Relaxed structures: Nb3MoS8

Biaxial strain was applied to Nb3MoS8 in the (100) plane. Positive strain is tensile. Indices refer to the conventional cell of the ordered crystal (Cm). On the hexagonal axes of the simpler crystal in which Nb and Mo aren't told apart, (100) is of the type {0001}. The atoms and the rest of the lattice relaxed, so that the only stress is the imposed one.

Nb3MoS8 (Cm), -2.4% biaxial strain in the (100) plane, relaxed in PBE+D3(BJ) (GPAW):
{"group": "Cm", "cell": {"a": 11.969, "b": 3.186, "c": 11.047, "beta": 98.77}, "sites": [["Mo", "2a", 0.4992, 0, 0.2491], ["Nb", "2a", 0.0009, 0, 0.4939], ["Nb", "2a", 0.0012, 0.5, 0.7492], ["Nb", "2a", 0.4989, 0.5, 0.0089], ["S", "2a", 0.1324, 0.5, 0.9407], ["S", "2a", 0.1337, 0, 0.1936], ["S", "2a", 0.135, 0, 0.6863], ["S", "2a", 0.135, 0.5, 0.4339], ["S", "2a", 0.3637, 0.5, 0.1493], ["S", "2a", 0.3655, 0, 0.3911], ["S", "2a", 0.366, 0, 0.8952], ["S", "2a", 0.3665, 0.5, 0.6418]]}

Nb3MoS8 (Cm), -1.2% biaxial strain in the (100) plane, relaxed in PBE+D3(BJ) (GPAW):
{"group": "Cm", "cell": {"a": 11.925, "b": 3.225, "c": 11.182, "beta": 98.89}, "sites": [["Mo", "2a", 0.4994, 0, 0.2491], ["Nb", "2a", 0.0008, 0, 0.4942], ["Nb", "2a", 0.0009, 0.5, 0.7487], ["Nb", "2a", 0.4991, 0.5, 0.0091], ["S", "2a", 0.1317, 0.5, 0.9403], ["S", "2a", 0.1333, 0, 0.1936], ["S", "2a", 0.1341, 0.5, 0.4337], ["S", "2a", 0.1343, 0, 0.6864], ["S", "2a", 0.3646, 0.5, 0.1496], ["S", "2a", 0.3663, 0, 0.3909], ["S", "2a", 0.3667, 0.5, 0.6419], ["S", "2a", 0.3668, 0, 0.8955]]}

Nb3MoS8 (Cm), +1.2% biaxial strain in the (100) plane, relaxed in PBE+D3(BJ) (GPAW):
{"group": "Cm", "cell": {"a": 11.832, "b": 3.303, "c": 11.454, "beta": 99.22}, "sites": [["Mo", "2a", 0.4998, 0, 0.2492], ["Nb", "2a", 0.0005, 0.5, 0.7476], ["Nb", "2a", 0.0007, 0, 0.4947], ["Nb", "2a", 0.4993, 0.5, 0.0096], ["S", "2a", 0.1303, 0.5, 0.9396], ["S", "2a", 0.1324, 0.5, 0.4335], ["S", "2a", 0.1324, 0, 0.1936], ["S", "2a", 0.1333, 0, 0.6869], ["S", "2a", 0.3661, 0.5, 0.1501], ["S", "2a", 0.3671, 0.5, 0.6421], ["S", "2a", 0.3678, 0, 0.3904], ["S", "2a", 0.3682, 0, 0.8957]]}

Nb3MoS8 (Cm), +2.4% biaxial strain in the (100) plane, relaxed in PBE+D3(BJ) (GPAW):
{"group": "Cm", "cell": {"a": 11.782, "b": 3.343, "c": 11.59, "beta": 99.36}, "sites": [["Mo", "2a", 0.5, 0, 0.2493], ["Nb", "2a", 0.0003, 0.5, 0.7473], ["Nb", "2a", 0.0007, 0, 0.4947], ["Nb", "2a", 0.4995, 0.5, 0.0097], ["S", "2a", 0.1297, 0.5, 0.9392], ["S", "2a", 0.1318, 0.5, 0.4334], ["S", "2a", 0.132, 0, 0.1936], ["S", "2a", 0.1328, 0, 0.687], ["S", "2a", 0.3668, 0.5, 0.1504], ["S", "2a", 0.3673, 0.5, 0.6422], ["S", "2a", 0.3684, 0, 0.3903], ["S", "2a", 0.3687, 0, 0.8958]]}

Nb3MoS8 (Cm), +2.4% biaxial strain in the (100) plane, other dimensions held, relaxed in PBE+D3(BJ) (GPAW):
{"group": "Cm", "cell": {"a": 11.887, "b": 3.343, "c": 11.59, "beta": 99.28}, "sites": [["Mo", "2a", 0.4999, 0, 0.2493], ["Nb", "2a", 0.0004, 0.5, 0.7473], ["Nb", "2a", 0.0006, 0, 0.4947], ["Nb", "2a", 0.4995, 0.5, 0.0098], ["S", "2a", 0.1288, 0.5, 0.9391], ["S", "2a", 0.1307, 0.5, 0.4332], ["S", "2a", 0.131, 0, 0.1935], ["S", "2a", 0.1318, 0, 0.6868], ["S", "2a", 0.3679, 0.5, 0.1505], ["S", "2a", 0.3683, 0.5, 0.6424], ["S", "2a", 0.3694, 0, 0.3905], ["S", "2a", 0.3698, 0, 0.896]]}
